Relaxed structures: Hf3SiO8

In Hf3SiO8, every Si atom was replaced by Ti, Ge or Sn. Each began in the structure of Hf3SiO8, and the atoms and the lattice relaxed within its symmetry.

Hf3SiO8 (Immm), relaxed in TM (VASP):
{"group": "Immm", "cell": {"a": 6.191, "b": 6.57, "c": 6.64}, "sites": [["Hf", "2c", 0, 0, 0.5], ["Hf", "4e", 0.2499, 0, 0], ["O", "4i", 0, 0, 0.1987], ["O", "4j", 0, 0.5, 0.2884], ["O", "8n", 0.217, 0.316, 0], ["Si", "2d", 0, 0.5, 0]]}

Hf3SiO8 (Immm), relaxed in optB88-vdW (CP2K):
{"group": "Immm", "cell": {"a": 6.215, "b": 6.581, "c": 6.635}, "sites": [["Hf", "2c", 0, 0, 0.5], ["Hf", "4e", 0.2492, 0, 0], ["O", "4i", 0, 0, 0.1983], ["O", "4j", 0, 0.5, 0.2912], ["O", "8n", 0.2186, 0.3162, 0], ["Si", "2d", 0, 0.5, 0]]}

Hf3TiO8 (Immm), relaxed in r2SCAN (our DFT code):
{"group": "Immm", "cell": {"a": 6.314, "b": 6.756, "c": 6.761}, "sites": [["Hf", "2d", 0, 0.5, 0], ["Hf", "4e", 0.2499, 0, 0], ["O", "4g", 0, 0.1967, 0], ["O", "4h", 0, 0.2981, 0.5], ["O", "8m", 0.2372, 0, 0.3094], ["Ti", "2c", 0, 0, 0.5]]}

Hf3TiO8 (Immm), relaxed in TM (VASP):
{"group": "Immm", "cell": {"a": 6.308, "b": 6.749, "c": 6.755}, "sites": [["Hf", "2d", 0, 0.5, 0], ["Hf", "4e", 0.25, 0, 0], ["O", "4g", 0, 0.1968, 0], ["O", "4h", 0, 0.2986, 0.5], ["O", "8m", 0.2384, 0, 0.3087], ["Ti", "2c", 0, 0, 0.5]]}

Hf3TiO8 (Immm), relaxed in optB88-vdW (CP2K):
{"group": "Immm", "cell": {"a": 6.326, "b": 6.74, "c": 6.753}, "sites": [["Hf", "2d", 0, 0.5, 0], ["Hf", "4e", 0.2498, 0, 0], ["O", "4g", 0, 0.1962, 0], ["O", "4h", 0, 0.3001, 0.5], ["O", "8m", 0.239, 0, 0.309], ["Ti", "2c", 0, 0, 0.5]]}

Hf3GeO8 (Immm), relaxed in r2SCAN (our DFT code):
{"group": "Immm", "cell": {"a": 6.288, "b": 6.695, "c": 6.695}, "sites": [["Ge", "2c", 0, 0, 0.5], ["Hf", "2d", 0, 0.5, 0], ["Hf", "4e", 0.2489, 0, 0], ["O", "4g", 0, 0.1971, 0], ["O", "4h", 0, 0.2943, 0.5], ["O", "8m", 0.2293, 0, 0.312]]}

Hf3GeO8 (Immm), relaxed in TM (VASP):
{"group": "Immm", "cell": {"a": 6.286, "b": 6.694, "c": 6.696}, "sites": [["Ge", "2c", 0, 0, 0.5], ["Hf", "2d", 0, 0.5, 0], ["Hf", "4e", 0.2489, 0, 0], ["O", "4g", 0, 0.197, 0], ["O", "4h", 0, 0.2951, 0.5], ["O", "8m", 0.231, 0, 0.311]]}

Hf3GeO8 (Immm), relaxed in optB88-vdW (CP2K):
{"group": "Immm", "cell": {"a": 6.325, "b": 6.694, "c": 6.711}, "sites": [["Ge", "2c", 0, 0, 0.5], ["Hf", "2d", 0, 0.5, 0], ["Hf", "4e", 0.2482, 0, 0], ["O", "4g", 0, 0.1963, 0], ["O", "4h", 0, 0.2983, 0.5], ["O", "8m", 0.2341, 0, 0.3104]]}

Hf3SnO8 (Immm), relaxed in TM (VASP):
{"group": "Immm", "cell": {"a": 6.43, "b": 6.798, "c": 6.836}, "sites": [["Hf", "2d", 0, 0.5, 0], ["Hf", "4e", 0.2484, 0, 0], ["O", "4g", 0, 0.1949, 0], ["O", "4h", 0, 0.3052, 0.5], ["O", "8m", 0.2498, 0, 0.3043], ["Sn", "2c", 0, 0, 0.5]]}

Hf3SnO8 (Immm), relaxed in optB88-vdW (CP2K):
{"group": "Immm", "cell": {"a": 6.471, "b": 6.805, "c": 6.846}, "sites": [["Hf", "2d", 0, 0.5, 0], ["Hf", "4e", 0.2481, 0, 0], ["O", "4g", 0, 0.1939, 0], ["O", "4h", 0, 0.3076, 0.5], ["O", "8m", 0.2479, 0.5, 0.1959], ["Sn", "2c", 0, 0, 0.5]]}

Hf3TiO8 (Immm), held on the lattice of Hf3SiO8, relaxed in r2SCAN (our DFT code):
{"group": "Immm", "cell": {"a": 6.195, "b": 6.582, "c": 6.652}, "sites": [["Hf", "2c", 0, 0, 0.5], ["Hf", "4e", 0.2496, 0.5, 0.5], ["O", "4i", 0, 0, 0.1977], ["O", "4j", 0, 0.5, 0.2958], ["O", "8n", 0.2367, 0.3086, 0], ["Ti", "2d", 0, 0.5, 0]]}

Hf3TiO8 (Immm), held on the lattice of Hf3SiO8, relaxed in PBEsol (our DFT code):
{"group": "Immm", "cell": {"a": 6.185, "b": 6.573, "c": 6.648}, "sites": [["Hf", "2c", 0, 0, 0.5], ["Hf", "4e", 0.2494, 0.5, 0.5], ["O", "4i", 0, 0, 0.1977], ["O", "4j", 0, 0.5, 0.2957], ["O", "8n", 0.2364, 0.3087, 0], ["Ti", "2d", 0, 0.5, 0]]}

Hf3TiO8 (Immm), held on the lattice of Hf3SiO8, relaxed in TM (VASP):
{"group": "Immm", "cell": {"a": 6.191, "b": 6.57, "c": 6.64}, "sites": [["Hf", "2c", 0, 0, 0.5], ["Hf", "4e", 0.2496, 0.5, 0.5], ["O", "4i", 0, 0, 0.1977], ["O", "4j", 0, 0.5, 0.2963], ["O", "8n", 0.238, 0.3079, 0], ["Ti", "2d", 0, 0.5, 0]]}

Hf3TiO8 (Immm), held on the lattice of Hf3SiO8, relaxed in optB88-vdW (CP2K):
{"group": "Immm", "cell": {"a": 6.215, "b": 6.581, "c": 6.635}, "sites": [["Hf", "2c", 0, 0, 0.5], ["Hf", "4e", 0.2499, 0.5, 0.5], ["O", "4i", 0, 0, 0.1971], ["O", "4j", 0, 0.5, 0.2979], ["O", "8n", 0.2386, 0.3083, 0], ["Ti", "2d", 0, 0.5, 0]]}
